Computed properties of Ba4I7Cl (Pm)

This crystal was modelled from BaCl2 (Pnma) by replacing 87.5% of the Cl by I in an ordered pattern.

Method
We optimised the atoms and lattice with plane-wave LDA, keeping the symmetry. For comparison we relaxed it with the machine-learned potential PET-OMAD-S and r2SCAN.

Computing times, on virtual CPUs of a shared Intel Xeon (Granite Rapids) server
Method | k-points | Work | Runs | Total CPU time
LDA | 3×6×3 | 5 cells of 12 atoms, relaxed, some with phonons, elastic constants and permittivity | 301 | 7.7 h
r2SCAN | 3×6×3 | 5 cells of 12 atoms, relaxed, some with phonons, elastic constants and permittivity | 271 | 24 h
PET-OMAD-S | n/a | 5 cells of 12 atoms, relaxed, some with phonons and elastic constants | 426 | 3.8 min
This crystal was computed as one of a series. A total includes any relaxation, mostly from another method's geometry, and further runs for band edges, spin states, other properties or references, whose cells and meshes can differ.

Spin-orbit coupling is left out of the properties listed below, though the crystal holds I. The formation energy's elemental references include the I2 molecule.

Structure
The crystal is monoclinic (Pm). Its primitive cell in POSCAR format:
Ba4I7Cl
1.0
8.6335 0 0.0782
0 5.0183 0
0.0985 0 10.2328
I Cl Ba
7 1 4
Direct
0.0286 0.25 0.1795
0.9817 0.75 0.8399
0.5299 0.25 0.3286
0.4683 0.75 0.66
0.3616 0.75 0.0692
0.6549 0.25 0.9285
0.1365 0.25 0.5676
0.8545 0.75 0.435
0.2599 0.25 0.8732
0.748 0.75 0.1431
0.7527 0.25 0.6034
0.2234 0.75 0.3719

Stability
At 0 K, LDA finds no imaginary vibration at the zone centre.

Properties
Property | LDA | PET-OMAD-S | r2SCAN
Band gap (eV) | 2.88 | n/a | 3.72
Formation energy (eV/atom) | −2.279 | −2.033 | n/a
Volume per atom (Å³) | 36.94 | 39.00 | 41.35
Mean static permittivity | 10.3 | n/a | 10.8
Bulk modulus (GPa) | 29 | 21 | 21
Harmonic-mean electron mass (m_e) | 0.537 | n/a | n/a
Long-wavelength refractive index | 2.16 | n/a | 1.97
Shear modulus (GPa) | 10 | 8 | 8
Debye temperature from elasticity (K) | 137 | 118 | 121

In LDA the gap is direct.